Crystal record: Ti6RuGa2 (P-62m)

Ti6RuGa2 was derived from Ti6CoGa2 (P-62m) by replacing Co by Ru.

r2SCAN: meta-GGA DFT (our DFT code), gave the structure
HSE06: hybrid DFT (our DFT code), relaxed for itself
PBEsol: plane-wave DFT (our DFT code), relaxed for itself
MACE-MPA-0: machine-learned potential, relaxed for itself

Computing times, on virtual CPUs of a shared Intel Xeon server
Method | k-points | One run
r2SCAN (our DFT code) | 5×5×10 | 90 s on 1 CPU
r2SCAN (GPAW) | 5×5×10 | not given
PBEsol (our DFT code) | 5×5×10 | 70 s on 1 CPU
r2SCAN+rVV10 (our DFT code) | 5×5×10 | 74 s on 1 CPU
HSE06 (our DFT code) | 5×5×10 | 86 s on 8 CPUs
MACE-MPA-0 | n/a | under 1 s on 1 CPU
One run is the wall time to compute the 9-atom cell from scratch, at fixed geometry with those k-points, plus any analysis of its bands, orbitals and charges, which differs between methods.

HSE06 tends to make a metal's bands too wide and its moments too large, so a GGA is often nearer to measurement. The density of states is a broadened average over interpolated bands, and can be 20% or more from the value at the Fermi level itself.

Property | r2SCAN | HSE06 | PBEsol | MACE-MPA-0
Formation energy (eV/atom) | −0.417 | −0.418 | −0.390 | −0.377
Volume per atom (Å³) | 16.29 | 16.22 | 15.88 | 16.19
Bulk modulus (GPa) | n/a | n/a | n/a | 117
Density of states at E_F (states/eV per atom) | 1.12 | 0.78 | 1.19 | n/a

It has no band gap in r2SCAN, and the states at the Fermi level are mainly Ti d. It has none in HSE06 either.

At 0 K, MACE-MPA-0 finds a vibration that is very soft or unstable.

The crystal is hexagonal (P-62m). Its primitive cell in POSCAR format:
Ti6RuGa2
1.0
7.4184 0 0
-3.7092 6.4245 0
0 0 3.0755
Ti Ru Ga
6 1 2
Direct
0 0.6037 0
0.6037 0 0
0.3963 0.3963 0
0 0.2666 0.5
0.2666 0 0.5
0.7334 0.7334 0.5
0 0 0
0.6667 0.3333 0.5
0.3333 0.6667 0.5